Ba2Co2Zn (R-3m)

This crystal was modelled from Ba2Rh2Zn (R-3m) by replacing Rh by Co.

Our DFT code relaxed the cell in r2SCAN, with our DFT code's soft PAW datasets, plane waves to 500 eV, Gaussian smearing of 0.1 eV. A copy was also relaxed with the hybrid HSEsol (our DFT code), PBEsol (our DFT code) and the machine-learned potential SevenNet-0.

Computing times, on virtual CPUs of a shared Intel Xeon server
Method | k-points | One run
r2SCAN (our DFT code) | 9×9×9 | 2.4 min on 4 CPUs
PBEsol (our DFT code) | 9×9×9 | 3.9 min on 2 CPUs
rMS-RPBEl (VASP) | 9×9×9 | not given
r2SCAN+rVV10 (our DFT code) | 9×9×9 | 3 min on 4 CPUs
HSEsol (our DFT code) | 9×9×9 | 2.9 min on 16 CPUs
SevenNet-0 | n/a | under 1 s on 1 CPU
PBEsol+DMFT (w2dynamics) | 10×10×10 | not given
One run is the wall time to compute the 5-atom cell from scratch, at fixed geometry with those k-points, plus any analysis of its bands, orbitals and charges, which differs between methods. DMFT's k-points and times are for primitive cells, which can have fewer atoms, and one run covers its bands and all the iterations of its loop.

r2SCAN tends to overstate a metal's moments. HSEsol tends to make a metal's bands too wide and its moments too large, so a GGA is often nearer to measurement. HSEsol is HSE06's screened hybrid on PBEsol in place of PBE. The density of states is a broadened average over interpolated bands, and can be 20% or more from the value at the Fermi level itself. Bulk Ba2Co2Zn was computed with parallel spins. At its relaxed geometry under PBEsol, one antiparallel start ends within 15 meV per magnetic atom, so the true order is left open. That test may not hold for r2SCAN, which finds much larger moments.

The crystal is trigonal, R-3m (No. 166, hexagonal axes), with a = 4.240 Å, c = 28.033 Å. Its sites are Zn 3a (0, 0, 0); Co 6c (0, 0, 0.3265); Ba 6c (0, 0, 0.4293).

Property | Method and value
Formation energy (eV/atom) | r2SCAN gives 0.050, PBEsol gives 0.058, SevenNet-0 gives −0.051
Spin moment per atom (μB) | r2SCAN gives 0.75, HSEsol gives 0.77, PBEsol gives 0.28
Volume per atom (Å³) | r2SCAN gives 29.09, HSEsol gives 30.49, PBEsol gives 28.24, SevenNet-0 gives 33.97
Density of states at E_F (states/eV per atom) | r2SCAN gives 0.51, HSEsol gives 0.54, PBEsol gives 1.29
Highest phonon at Γ (cm⁻¹) | r2SCAN gives 257, PBEsol gives 269, SevenNet-0 gives 219

It has no band gap in r2SCAN. It has none in HSEsol either. Dynamical mean-field theory (PBEsol+DMFT in w2dynamics; U = 7.3 eV and J = 0.88 eV on Co d) describes the paramagnet at 600 K. Such results depend on U and J. The paramagnet is a Fermi liquid. It has a mass enhancement of 1.9 and no large unscreened d moment.

At 0 K, r2SCAN finds a vibration that is very soft or unstable. In r2SCAN it is unstable against its elements.